Relaxed structures: AgGaO2

One point defect at a time was put into AgGaO2: Ag vacancy; Ga-on-Ag antisite. The perfect cell has 36 atoms. Its lattice was held, and the atoms relaxed.

A neutral Ag vacancy in AgGaO2 (P3m1), 36-atom cell, relaxed in LDA:
{"group": "R3m", "cell": {"a": 9.27, "c": 18.341}, "sites": [["Ag", "3a", 0, 0, 0.1163], ["Ag", "3a", 0, 0, 0.4578], ["Ag", "18c", 0.0092, 0.3387, 0.1188], ["Ga", "9b", 0.2209, 0.1104, 0.9499], ["Ga", "9b", 0.2214, 0.1107, 0.281], ["Ga", "9b", 0.222, 0.444, 0.2917], ["O", "3a", 0, 0, 0.2411], ["O", "3a", 0, 0, 0.5848], ["O", "3a", 0, 0, 0.9138], ["O", "9b", 0.2155, 0.1077, 0.376], ["O", "9b", 0.2194, 0.4388, 0.7123], ["O", "9b", 0.2219, 0.1109, 0.7202], ["O", "18c", 0.0032, 0.3355, 0.2458]]}

A neutral Ga-on-Ag antisite in AgGaO2 (P3m1), 36-atom cell, relaxed in LDA:
{"group": "R3m", "cell": {"a": 9.27, "c": 18.341}, "sites": [["Ag", "3a", 0, 0, 0.1151], ["Ag", "3a", 0, 0, 0.4619], ["Ag", "18c", 0.0032, 0.3096, 0.1215], ["Ga", "3a", 0, 0, 0.7686], ["Ga", "9b", 0.2194, 0.1097, 0.9392], ["Ga", "9b", 0.2205, 0.1102, 0.2873], ["Ga", "9b", 0.2207, 0.4414, 0.2948], ["O", "3a", 0, 0, 0.2475], ["O", "3a", 0, 0, 0.5919], ["O", "3a", 0, 0, 0.884], ["O", "9b", 0.2087, 0.1043, 0.7269], ["O", "9b", 0.2158, 0.1079, 0.3825], ["O", "9b", 0.2211, 0.1106, 0.0343], ["O", "18c", 0.0006, 0.3426, 0.9148]]}
